Crystal record: YNiSi3 (Cmmm)

The starting structure is Materials Project mp-10284.

Method
VASP relaxed the atoms and the lattice in PBE, with PBE PAW potentials (Si, Ni_pv, Y_sv), a 520 eV cutoff, Gaussian smearing of 0.1 eV and 7×7×7 k-points along the computed cell's own vectors. The spins are collinear and spin–orbit coupling is left out, so no moment has an orbital part. An atom's moment is the part within a sphere round it, so the atoms' moments needn't add up to the cell's.

Computing times, on virtual CPUs of a shared server
Method | k-points | Work | Runs | Total CPU time
PBE (VASP) | 7×7×7 | 1 cell of 10 atoms, relaxed | 6 | 2.6 h
A total includes any relaxation, mostly from another method's geometry, and further runs for band edges, spin states, other properties or references, whose cells and meshes can differ.

The PBE formation energy is against the pure elements, each relaxed by the same method, and has no fitted corrections. In a test on known compounds, such values lay typically 0.05 eV per atom from measured enthalpies, and over 0.18 in one case of ten. It doesn't show whether the crystal is stable against other compounds.

Structure
The crystal is orthorhombic, Cmmm (No. 65), with a = 3.926 Å, b = 21.041 Å, c = 3.961 Å. These and the sites are of the conventional cell, and the computed one has 10 atoms.

Element | Site | Position | Spin moment in PBE (μB)
Si | 4i | 0, 0.4441, 0 | 0.00
Si | 4i | 0, 0.2175, 0 | 0.00
Si | 4j | 0, 0.0560, 1/2 | 0.00
Ni | 4i | 0, 0.1100, 0 | 0.00
Y | 4j | 0, 0.3313, 1/2 | 0.00

Results
Net spin moment of the 10-atom cell: PBE gives 0.00 μB
Formation energy: PBE gives −0.694 eV/atom
Volume: PBE gives 16.36 Å³ per atom

In PBE the state given has no atom with a moment of 0.1 μB or more, and no gap or one of under 0.1 eV. Its spins started with sizes of 1.5 μB on Ni. The crystal was first relaxed from a start with parallel spins, and two other patterns of signs were then tried at that geometry. Both ended with much the same moments as the first. An order that wasn't tried may lie lower. The relaxation kept the symmetry of the atoms and their starting spins. Any distortions of under 0.02 Å were then averaged out.